Orthorhombic BaAg2SnO4 from first principles

BaAg2SnO4 was modelled from BaAg2SnS4 (I222) by replacing S by O.

Method
The geometry is from r2SCAN (our DFT code, 500 eV cutoff) under symmetry constraints. Values from the hybrid HSE06 (our DFT code), PBEsol (our DFT code) and the machine-learned potential SevenNet-0 follow a separate relaxation.

Computing times, on virtual CPUs of a shared AMD EPYC server
Method | k-points | One run
r2SCAN (our DFT code) | 7×7×7 | 79 s on 1 CPU
PBEsol (our DFT code) | 7×7×7 | 43 s on 1 CPU
OFR2 (VASP) | 7×7×7 | not given
HSE06 (our DFT code) | 7×7×7 | 97 s on 6 CPUs
HISS (our DFT code) | 7×7×7 | 1.7 min on 6 CPUs
SevenNet-0 | n/a | under 1 s on 1 CPU
One run is the wall time to compute the 8-atom cell from scratch, at fixed geometry with those k-points, plus any analysis of its bands, orbitals and charges, which differs between methods.

The density of states is a broadened average over interpolated bands, and can be 20% or more from the value at the Fermi level itself.

Structure
The crystal is orthorhombic (I222). Its primitive cell in POSCAR format:
BaAg2SnO4
1.0
3.0675 3.6103 -3.0017
-3.0675 3.6103 3.0017
3.0675 -3.6103 3.0017
O Ag Sn Ba
4 2 1 1
Direct
0.4771 0.3485 0.5027
0.8458 0.9744 0.4973
0.5229 0.0256 0.8714
0.1542 0.6515 0.1286
0.2975 0.2975 0
0.7025 0.7025 0
0.5 0 0.5
0 0.5 0.5

Properties
Band gap (eV): r2SCAN gives 0.04, HSE06 gives 0.93, PBEsol gives 0.00
Formation energy (eV/atom): r2SCAN gives −1.428, HSE06 gives −1.276, PBEsol gives −1.301, SevenNet-0 gives −1.310
Volume per atom (Å³): r2SCAN gives 16.62, HSE06 gives 16.79, PBEsol gives 16.25, SevenNet-0 gives 17.22
Bulk modulus (GPa): HSE06 gives 67, PBEsol gives 72, SevenNet-0 gives 57
Density of states at E_F (states/eV per atom): PBEsol gives 0.05
Shear modulus (GPa): HSE06 gives 18, PBEsol gives 21, SevenNet-0 gives 18
Debye temperature from elasticity (K): HSE06 gives 219, PBEsol gives 230, SevenNet-0 gives 215

The hybrid HISS in our DFT code disagrees on the band gap, giving 1.70 eV.

Stability
At 0 K, r2SCAN finds no imaginary vibration at the zone centre.